Relaxed structures: CrO2

Films of CrO2 with (100) faces were cut to different thicknesses. Each has the bulk's composition, and bare surfaces. The in-plane lattice was held at the bulk's, and all atoms relaxed.

CrO2 (P42/mnm), spin-polarized, relaxed in vdW-DF-cx (SIESTA):
{"group": "P4_2/mnm", "cell": {"a": 4.399, "c": 2.903}, "sites": [["Cr", "2b", 0, 0, 0.5], ["O", "4f", 0.1968, 0.1968, 0]]}

The (100) surface of CrO2 (P42/mnm), 4.4 Å film, spin-polarized, relaxed in r2SCAN (VASP):
6
Lattice="4.418 0 0 0 2.9187 0 0 0 16.9275" pbc="T T F"
O 1.398 1.459 6.524
Cr 2.003 0 7.413
O 3.226 1.459 8.015
O 1.017 0 8.912
Cr 4.212 1.459 9.515
O 3.607 0 10.404

The (100) surface of CrO2 (P42/mnm), 4.4 Å film, spin-polarized, relaxed in vdW-DF-cx (SIESTA):
6
Lattice="4.3988 0 0 0 2.9037 0 0 0 16.9275" pbc="T T F"
O 1.387 1.452 6.534
Cr 1.988 0 7.413
O 3.223 1.452 8.013
O 1.024 0 8.915
Cr 4.187 1.452 9.514
O 3.587 0 10.393

The (100) surface of CrO2 (P42/mnm), 6.6 Å film, spin-polarized, relaxed in r2SCAN (VASP):
9
Lattice="4.418 0 0 0 2.9187 0 0 0 19.1257" pbc="T T F"
O 1.545 1.459 6.469
Cr 2.124 0 7.393
O 3.265 1.459 8.043
O 0.986 0 8.78
Cr 0 1.459 9.563
O 3.432 0 10.346
O 1.153 1.459 11.083
Cr 2.294 0 11.733
O 2.873 1.459 12.656

The (100) surface of CrO2 (P42/mnm), 6.6 Å film, spin-polarized, relaxed in vdW-DF-cx (SIESTA):
9
Lattice="4.3988 0 0 0 2.9037 0 0 0 19.1257" pbc="T T F"
O 1.537 1.452 6.493
Cr 2.117 0 7.4
O 3.275 1.452 8.038
O 1.003 0 8.801
Cr 0 1.452 9.563
O 3.395 0 10.325
O 1.124 1.452 11.088
Cr 2.282 0 11.725
O 2.862 1.452 12.633

The (100) surface of CrO2 (P42/mnm), 8.8 Å film, spin-polarized, relaxed in r2SCAN (VASP):
12
Lattice="4.418 0 0 0 2.9187 0 0 0 21.3239" pbc="T T F"
O 1.514 1.459 6.442
Cr 2.069 0 7.378
O 3.189 1.459 8.064
O 0.901 0 8.721
Cr 4.349 1.459 9.555
O 3.441 0 10.354
O 1.232 1.459 10.97
Cr 2.14 0 11.769
O 3.11 1.459 12.603
O 0.98 0 13.26
Cr 4.278 1.459 13.945
O 3.723 0 14.882

The (100) surface of CrO2 (P42/mnm), 8.8 Å film, spin-polarized, relaxed in vdW-DF-cx (SIESTA):
12
Lattice="4.3988 0 0 0 2.9037 0 0 0 21.3239" pbc="T T F"
O 1.502 1.452 6.463
Cr 2.057 0 7.388
O 3.187 1.452 8.066
O 0.908 0 8.737
Cr 4.324 1.452 9.558
O 3.419 0 10.347
O 1.219 1.452 10.977
Cr 2.125 0 11.766
O 3.107 1.452 12.587
O 0.987 0 13.258
Cr 4.256 1.452 13.936
O 3.701 0 14.86

The (100) surface of CrO2 (P42/mnm), 11.0 Å film, spin-polarized, relaxed in r2SCAN (VASP):
15
Lattice="4.418 0 0 0 2.9187 0 0 0 23.522" pbc="T T F"
O 1.584 1.459 6.426
Cr 2.128 0 7.37
O 3.238 1.459 8.066
O 0.948 0 8.696
Cr 4.413 1.459 9.553
O 3.508 0 10.354
O 1.303 1.459 10.927
Cr 2.209 0 11.761
O 3.115 1.459 12.595
O 0.91 0 13.168
Cr 0.005 1.459 13.969
O 3.47 0 14.826
O 1.18 1.459 15.456
Cr 2.29 0 16.152
O 2.834 1.459 17.096

The (100) surface of CrO2 (P42/mnm), 11.0 Å film, spin-polarized, relaxed in vdW-DF-cx (SIESTA):
15
Lattice="4.3988 0 0 0 2.9037 0 0 0 23.522" pbc="T T F"
O 1.571 1.452 6.452
Cr 2.117 0 7.384
O 3.237 1.452 8.069
O 0.957 0 8.718
Cr 4.393 1.452 9.562
O 3.486 0 10.351
O 1.291 1.452 10.939
Cr 2.199 0 11.761
O 3.107 1.452 12.583
O 0.912 0 13.171
Cr 0.006 1.452 13.96
O 3.441 0 14.805
O 1.162 1.452 15.453
Cr 2.282 0 16.138
O 2.828 1.452 17.07
